Relaxed structures: TaNbO4

Hydrostatic pressure was applied to TaNbO4. The atoms and the lattice relaxed at each pressure.

TaNbO4 (Cmmm), unstable to distortion according to a learned potential, relaxed in r2SCAN (VASP):
{"group": "Cmmm", "cell": {"a": 6.99, "b": 6.999, "c": 2.892}, "sites": [["Nb", "2c", 0, 0.5, 0.5], ["O", "4h", 0.2096, 0, 0.5], ["O", "4i", 0, 0.2848, 0], ["Ta", "2a", 0, 0, 0]]}

TaNbO4 (Cmmm), at 5 GPa, relaxed in r2SCAN (VASP):
{"group": "Cmmm", "cell": {"a": 6.952, "b": 6.961, "c": 2.871}, "sites": [["Nb", "2c", 0, 0.5, 0.5], ["O", "4h", 0.2105, 0, 0.5], ["O", "4i", 0, 0.2846, 0], ["Ta", "2a", 0, 0, 0]]}

TaNbO4 (Cmmm), at 10 GPa, relaxed in r2SCAN (VASP):
{"group": "Cmmm", "cell": {"a": 6.917, "b": 6.927, "c": 2.851}, "sites": [["Nb", "2c", 0, 0.5, 0.5], ["O", "4h", 0.2113, 0, 0.5], ["O", "4i", 0, 0.2844, 0], ["Ta", "2a", 0, 0, 0]]}

TaNbO4 (Cmmm), at 20 GPa, relaxed in r2SCAN (VASP):
{"group": "Cmmm", "cell": {"a": 6.857, "b": 6.866, "c": 2.814}, "sites": [["Nb", "2c", 0, 0.5, 0.5], ["O", "4h", 0.2127, 0, 0.5], ["O", "4i", 0, 0.2841, 0], ["Ta", "2a", 0, 0, 0]]}

TaNbO4 (Cmmm), at 20 GPa, relaxed in PBEsol (Quantum ESPRESSO):
{"group": "Cmmm", "cell": {"a": 6.838, "b": 6.846, "c": 2.801}, "sites": [["Nb", "2c", 0, 0.5, 0.5], ["O", "4h", 0.212, 0, 0.5], ["O", "4i", 0, 0.2851, 0], ["Ta", "2a", 0, 0, 0]]}
